WCoCu (I4mm)

This crystal was modelled from NbRuCu (I4mm) by replacing Nb by W, then replacing Ru by Co.

Structure relaxed by r2SCAN in the program VASP. Also run on that structure: RPA@r2SCAN (VASP). Relaxed separately: PBEsol (GPAW).

Computing times, on virtual CPUs of a shared Intel Xeon server
Method | k-points | One run
r2SCAN (VASP) | 12×12×12 | not given
PBEsol (GPAW) | 12×12×12 | 1.8 min on 2 CPUs
r2SCAN+rVV10 (VASP) | 12×12×12 | not given
RPA@r2SCAN (VASP) | n/a | not given
PBEsol+DMFT (w2dynamics) | 20×20×20 | not given
One run is the wall time to compute the 3-atom cell from scratch, at fixed geometry with those k-points, plus any analysis of its bands, orbitals and charges, which differs between methods. The RPA's time for a cell covers about twenty starts of its program, on the primitive cell and several k-meshes, which count as one run. DMFT's k-points and times are for primitive cells, which can have fewer atoms, and one run covers its bands and all the iterations of its loop.

A machine-learned potential finds that this structure, once disturbed, distorts and gains at least 36 meV per atom. The properties listed below are for a state with no moment on Co. The RPA's numerical error is about 5 meV per atom in a crystal with a clear gap and 15 in one without, or at times three times that, so it doesn't resolve smaller differences. Its formation energies count from magnetic elements whose own energies can be 0.1 to 0.2 eV per atom off. Optical values are for the mean permittivity over polarisations, from direct transitions, broadened by 0.1 eV or more, and lack excitons, local fields and phonons. They have a k-mesh of their own (24×24×24), which can leave them a few per cent off. Free electrons have Gaussian fillings of 0.2 eV here, and an assumed damping of 0.1 eV. In tests on known metals, the reflectance of orange or red light was typically 5 points off, but up to 30 in coloured ones such as copper and gold.

data_WCoCu
_symmetry_space_group_name_H-M 'I4mm'
_symmetry_Int_Tables_number 107
_cell_length_a 3.05
_cell_length_b 3.05
_cell_length_c 8.039
_cell_angle_alpha 90
_cell_angle_beta 90
_cell_angle_gamma 90
loop_
_atom_site_label
_atom_site_fract_x
_atom_site_fract_y
_atom_site_fract_z
Cu1 0 0 0.3227
W1 0 0 0.0033
Co1 0 0 0.6632

At 0 K, the machine-learned potential PET-OMat-S finds it unstable against strain. In r2SCAN it is unstable against its elements.

Property | r2SCAN | PBEsol | RPA@r2SCAN
Formation energy (eV/atom) | 0.350 | 0.215 | 0.316
Volume per atom (Å³) | 12.46 | 12.36 | n/a
Reflectance at 589 nm (%) | 56.0 | 55.2 | n/a
Refractive index at 589 nm | 4.58 | 4.46 | n/a

It has no band gap in r2SCAN, and the states at the Fermi level are mainly Co d and W d. Dynamical mean-field theory (PBEsol+DMFT in w2dynamics; U = 7.3 eV and J = 0.88 eV on Co d; U = 9.4 eV and J = 0.98 eV on Cu d) describes the paramagnet at 600 K. Such results depend on U and J. The paramagnet is a Fermi liquid. It has a mass enhancement of 1.2 and no large unscreened d moment.